Relaxed structures: InBi

Films of InBi with (101) faces were cut to different thicknesses. Each has the bulk's composition, and bare surfaces. The in-plane lattice was held at the bulk's, and all atoms relaxed.

InBi (P4/nmm), relaxed in PBEsol:
{"group": "P4/nmm", "origin": 2, "cell": {"a": 4.896, "c": 4.871}, "sites": [["Bi", "2c", 0.25, 0.25, 0.5997], ["In", "2a", 0.25, 0.75, 0]]}

The (101) surface of InBi (P4/nmm), 3.5 Å film, relaxed in PBEsol:
4
Lattice="6.9062 0 0 0 4.8959 0 0 0 14.7284" pbc="T T F"
In 4.902 2.448 6.534
Bi 6.538 0 6.977
Bi 2.097 2.448 7.752
In 3.733 0 8.195

The (101) surface of InBi (P4/nmm), 6.9 Å film, relaxed in PBEsol:
8
Lattice="6.9062 0 0 0 4.8959 0 0 0 18.1851" pbc="T T F"
In 5.226 2.448 6.727
Bi 2.092 2.448 6.969
Bi 6.641 0 8.107
In 3.456 0 8.216
In 1.727 2.448 9.969
Bi 5.448 2.448 10.078
Bi 3.091 0 11.216
In 6.863 0 11.458

The (101) surface of InBi (P4/nmm), 10.4 Å film, relaxed in PBEsol:
12
Lattice="6.9062 0 0 0 4.8959 0 0 0 21.6419" pbc="T T F"
In 5.194 2.448 6.809
Bi 2.117 2.448 6.902
Bi 6.61 0 7.954
In 3.472 0 8.222
In 1.748 2.448 9.955
Bi 5.524 2.448 10.287
Bi 3.114 0 11.355
In 6.889 0 11.687
In 5.165 2.448 13.42
Bi 2.027 2.448 13.688
Bi 6.521 0 14.739
In 3.443 0 14.833

The (101) surface of InBi (P4/nmm), 13.8 Å film, relaxed in PBEsol:
16
Lattice="6.9062 0 0 0 4.8959 0 0 0 25.0986" pbc="T T F"
In 5.302 2.448 6.796
Bi 2.217 2.448 6.925
Bi 6.728 0 8.005
In 3.577 0 8.231
In 1.861 2.448 9.953
Bi 5.644 2.448 10.198
Bi 3.211 0 11.286
In 0.092 0 11.71
In 5.094 2.448 13.389
Bi 1.975 2.448 13.812
Bi 6.448 0 14.901
In 3.324 0 15.146
In 1.609 2.448 16.867
Bi 5.364 2.448 17.094
Bi 2.969 0 18.174
In 6.789 0 18.303
